Relaxed structures: CuCrO2

One point defect at a time was put into CuCrO2: O vacancy; Cr vacancy; Cu vacancy. The perfect cell has 32 atoms. Its lattice was held, and the atoms relaxed.

CuCrO2 (Cmcm), spin-polarized, relaxed in PBEsol:
{"group": "Cmcm", "cell": {"a": 2.958, "b": 4.923, "c": 11.492}, "sites": [["Cr", "4a", 0, 0, 0], ["Cu", "4c", 0, 0.3411, 0.75], ["O", "8f", 0, 0.3399, 0.5903]]}

A neutral O vacancy in CuCrO2 (Cmcm), 32-atom cell, spin-polarized, relaxed in PBEsol:
31
Lattice="-2.9579 4.9229 0 -2.9579 -4.9229 0 2.9579 0 11.4924" pbc="T T T"
Cr -2.958 0.013 0.009
Cr -2.958 -4.821 0.094
Cr -4.401 -2.471 0.056
Cr -1.515 -2.471 0.056
O -4.424 -0.777 1.046
O -1.492 -0.777 1.046
O -2.958 1.667 1.052
Cu -2.958 -3.279 2.549
Cu -4.433 -0.774 2.874
Cu -1.483 -0.774 2.874
Cu -2.958 1.653 2.875
O 0 1.677 4.604
O -1.473 -0.794 4.708
O -2.958 1.648 4.705
O -1.484 4.129 4.708
Cr -1.492 -2.486 5.721
Cr 0 0.041 5.722
Cr -1.466 2.437 5.721
Cr -2.958 -0.025 5.757
O -1.475 -4.14 6.792
O -2.958 -1.701 6.797
O 0 -1.667 6.762
O -1.482 0.783 6.792
Cu 0 -1.694 8.62
Cu -1.498 0.792 8.639
Cu 1.498 0.792 8.639
Cu 0 3.232 8.66
O 0 -1.689 10.487
O -1.497 0.81 10.488
O 1.497 0.81 10.488
O 0 3.264 10.517

A neutral O vacancy in CuCrO2 (Cmcm), 32-atom cell, spin-polarized, relaxed in r2SCAN:
31
Lattice="-2.9818 5.0856 0 -2.9818 -5.0856 0 2.9818 0 11.4176" pbc="T T T"
Cr -4.454 -2.544 0.049
Cr -1.509 -2.544 0.049
Cr -2.982 0.011 0.01
Cr -2.982 -5.036 0.074
O -4.459 -0.825 1.03
O -1.504 -0.825 1.03
O -2.982 1.705 1.03
Cu -2.982 -3.405 2.549
Cu -4.461 -0.822 2.858
Cu -1.502 -0.822 2.858
Cu -2.982 1.691 2.857
O 0 1.704 4.6
O -1.493 -0.837 4.691
O -2.982 1.693 4.688
O -1.488 4.249 4.691
Cr -1.501 -2.558 5.685
Cr -2.982 -0.009 5.719
Cr 0 0.014 5.688
Cr -1.481 2.528 5.685
O -1.495 -4.252 6.73
O -2.982 -1.726 6.728
O 0 -1.712 6.718
O -1.487 0.833 6.73
Cu 0 -1.735 8.573
Cu -1.506 0.847 8.582
Cu 1.506 0.847 8.582
Cu 0 3.358 8.584
O 0 -1.727 10.438
O -1.51 0.854 10.438
O 1.51 0.854 10.438
O 0 3.378 10.435

A neutral Cr vacancy in CuCrO2 (Cmcm), 32-atom cell, spin-polarized, relaxed in PBEsol:
{"group": "C2/m", "cell": {"a": 9.846, "b": 5.916, "c": 12.502, "beta": 113.19}, "sites": [["Cr", "2b", 0, 0.5, 0], ["Cr", "4e", 0.25, 0.25, 0], ["Cr", "4h", 0, 0.2508, 0.5], ["Cr", "4i", 0.2487, 0.5, 0.5007], ["Cu", "4i", 0.2046, 0, 0.7488], ["Cu", "4i", 0.2072, 0.5, 0.7556], ["Cu", "8j", 0.042, 0.2533, 0.2468], ["O", "4i", 0.1255, 0, 0.5892], ["O", "4i", 0.1261, 0.5, 0.593], ["O", "4i", 0.2154, 0.5, 0.0924], ["O", "4i", 0.2241, 0, 0.0858], ["O", "8j", 0.0448, 0.2767, 0.9103], ["O", "8j", 0.1243, 0.2492, 0.4084]]}

A neutral Cr vacancy in CuCrO2 (Cmcm), 32-atom cell, spin-polarized, relaxed in r2SCAN:
{"group": "C2/m", "cell": {"a": 10.171, "b": 5.964, "c": 12.499, "beta": 114.01}, "sites": [["Cr", "2b", 0, 0.5, 0], ["Cr", "4e", 0.25, 0.25, 0], ["Cr", "4h", 0, 0.2506, 0.5], ["Cr", "4i", 0.2499, 0.5, 0.5009], ["Cu", "4i", 0.2051, 0.5, 0.7545], ["Cu", "4i", 0.2068, 0, 0.7486], ["Cu", "8j", 0.0391, 0.2588, 0.2466], ["O", "4i", 0.1265, 0, 0.5879], ["O", "4i", 0.1275, 0.5, 0.5911], ["O", "4i", 0.2134, 0.5, 0.0918], ["O", "4i", 0.2272, 0, 0.0866], ["O", "8j", 0.0468, 0.2773, 0.9117], ["O", "8j", 0.1229, 0.2501, 0.4095]]}

A neutral Cu vacancy in CuCrO2 (Cmcm), 32-atom cell, spin-polarized, relaxed in PBEsol:
{"group": "Fmm2", "cell": {"a": 5.916, "b": 22.985, "c": 9.846}, "sites": [["Cr", "8c", 0, 0.1245, 0.8768], ["Cr", "8c", 0, 0.1247, 0.3744], ["Cr", "16e", 0.2463, 0.1241, 0.1237], ["Cu", "4a", 0, 0, 0.5443], ["Cu", "8b", 0.25, 0.25, 0.4544], ["Cu", "8c", 0, 0.2491, 0.7057], ["Cu", "8d", 0.2487, 0, 0.7955], ["O", "8c", 0, 0.0796, 0.5445], ["O", "8c", 0, 0.0825, 0.0468], ["O", "8c", 0, 0.169, 0.7044], ["O", "8c", 0, 0.1709, 0.2058], ["O", "16e", 0.2491, 0.1701, 0.4551], ["O", "16e", 0.25, 0.0797, 0.7946]]}

A neutral Cu vacancy in CuCrO2 (Cmcm), 32-atom cell, spin-polarized, relaxed in r2SCAN (doubtful):
31
Lattice="-2.9818 5.0856 0 -2.9818 -5.0856 0 2.9818 0 11.4176" pbc="T T T"
Cr -2.982 -5.065 0.016
Cr -4.45 -2.556 0.019
Cr -1.514 -2.556 0.019
Cr -2.982 -0.003 0.001
O -2.982 -3.368 0.969
O -4.467 -0.836 1.027
O -1.497 -0.836 1.027
O -2.982 1.705 1.027
Cu -4.445 -0.821 2.855
Cu -1.519 -0.821 2.855
Cu -2.982 1.683 2.853
O -1.496 -0.831 4.682
O -2.982 1.7 4.681
O 0 1.711 4.741
O -1.486 4.255 4.682
Cr -1.512 -2.556 5.694
Cr -2.982 -0.004 5.705
Cr 0 0.021 5.687
Cr -1.47 2.529 5.694
O -1.486 -4.259 6.728
O -2.982 -1.698 6.741
O 0 -1.707 6.712
O -1.496 0.827 6.728
Cu 0 -1.703 8.547
Cu -1.489 0.825 8.562
Cu 1.489 0.825 8.562
Cu 0 3.378 8.582
O 0 -1.701 10.387
O -1.484 0.834 10.397
O 1.484 0.834 10.397
O 0 3.373 10.416
